Relaxed structures: SnSi5C6

In SnSi5C6, one Si atom in 20 (site 2 of 5) was replaced by Al, Ga or Sb. All runs used one cell of 48 atoms, in which the atoms and the lattice relaxed.

Al substituting for Si (site 2 of 5) in SnSi5C6 (P3m1), 1 in 20, relaxed in PBEsol (GPAW):
{"group": "P3m1", "cell": {"a": 6.33, "c": 15.656}, "sites": [["Al", "1a", 0, 0, 0.661], ["C", "1a", 0, 0, 0.4613], ["C", "1a", 0, 0, 0.7892], ["C", "1b", "1/3", "2/3", 0.3], ["C", "1b", "1/3", "2/3", 0.9403], ["C", "1c", "2/3", "1/3", 0.1425], ["C", "1c", "2/3", "1/3", 0.622], ["C", "3d", 0.1667, 0.3334, 0.1409], ["C", "3d", 0.1728, 0.3457, 0.6206], ["C", "3d", 0.3327, 0.1663, 0.3001], ["C", "3d", 0.3364, 0.1682, 0.9415], ["C", "3d", 0.5001, 0.0003, 0.7829], ["C", "3d", 0.5004, 0.0007, 0.4599], ["Si", "1a", 0, 0, 0.341], ["Si", "1b", "1/3", "2/3", 0.1797], ["Si", "1b", "1/3", "2/3", 0.8206], ["Si", "1c", "2/3", "1/3", 0.5006], ["Si", "3d", 0.0033, 0.5017, 0.66], ["Si", "3d", 0.1677, 0.3353, 0.5015], ["Si", "3d", 0.3321, 0.166, 0.8217], ["Si", "3d", 0.3328, 0.1664, 0.1801], ["Si", "3d", 0.5001, 0.0002, 0.3401], ["Sn", "1c", "2/3", "1/3", 0.0041], ["Sn", "3d", 0.1666, 0.3332, 0.0015]]}

Ga substituting for Si (site 2 of 5) in SnSi5C6 (P3m1), 1 in 20, relaxed in PBEsol (GPAW) (doubtful):
{"group": "P3m1", "cell": {"a": 6.334, "c": 15.674}, "sites": [["C", "1a", 0, 0, 0.4612], ["C", "1a", 0, 0, 0.7921], ["C", "1b", "1/3", "2/3", 0.2997], ["C", "1b", "1/3", "2/3", 0.9402], ["C", "1c", "2/3", "1/3", 0.1428], ["C", "1c", "2/3", "1/3", 0.6217], ["C", "3d", 0.1667, 0.3335, 0.1408], ["C", "3d", 0.175, 0.3501, 0.6198], ["C", "3d", 0.3325, 0.1662, 0.2999], ["C", "3d", 0.3371, 0.1686, 0.9421], ["C", "3d", 0.5002, 0.0003, 0.7829], ["C", "3d", 0.5004, 0.0009, 0.4594], ["Ga", "1a", 0, 0, 0.6623], ["Si", "1a", 0, 0, 0.3408], ["Si", "1b", "1/3", "2/3", 0.1795], ["Si", "1b", "1/3", "2/3", 0.8208], ["Si", "1c", "2/3", "1/3", 0.5002], ["Si", "3d", 0.0026, 0.5013, 0.6603], ["Si", "3d", 0.1678, 0.3357, 0.5007], ["Si", "3d", 0.3326, 0.1663, 0.18], ["Si", "3d", 0.3331, 0.1665, 0.8226], ["Si", "3d", 0.5002, 0.0003, 0.3397], ["Sn", "1c", "2/3", "1/3", 0.0047], ["Sn", "3d", 0.1667, 0.3334, 0.0014]]}

Sb substituting for Si (site 2 of 5) in SnSi5C6 (P3m1), 1 in 20, spin-polarized, relaxed in PBEsol (GPAW):
{"group": "P3m1", "cell": {"a": 6.366, "c": 15.648}, "sites": [["C", "1a", 0, 0, 0.4619], ["C", "1a", 0, 0, 0.7948], ["C", "1b", "1/3", "2/3", 0.2998], ["C", "1b", "1/3", "2/3", 0.9413], ["C", "1c", "2/3", "1/3", 0.143], ["C", "1c", "2/3", "1/3", 0.6213], ["C", "3d", 0, 0.5, 0.7835], ["C", "3d", 0.1667, 0.3334, 0.141], ["C", "3d", 0.1786, 0.3573, 0.6184], ["C", "3d", 0.3323, 0.1662, 0.3002], ["C", "3d", 0.3363, 0.1682, 0.9436], ["C", "3d", 0.5006, 0.0011, 0.4589], ["Sb", "1a", 0, 0, 0.6621], ["Si", "1a", 0, 0, 0.3393], ["Si", "1b", "1/3", "2/3", 0.179], ["Si", "1b", "1/3", "2/3", 0.8234], ["Si", "1c", "2/3", "1/3", 0.4984], ["Si", "3d", 0.1691, 0.3381, 0.4963], ["Si", "3d", 0.3324, 0.1662, 0.1794], ["Si", "3d", 0.3393, 0.1697, 0.8264], ["Si", "3d", 0.5002, 0.0004, 0.3378], ["Si", "3d", 0.5008, 0.0016, 0.6622], ["Sn", "1c", "2/3", "1/3", 0.0044], ["Sn", "3d", 0.167, 0.3341, 0.0012]]}
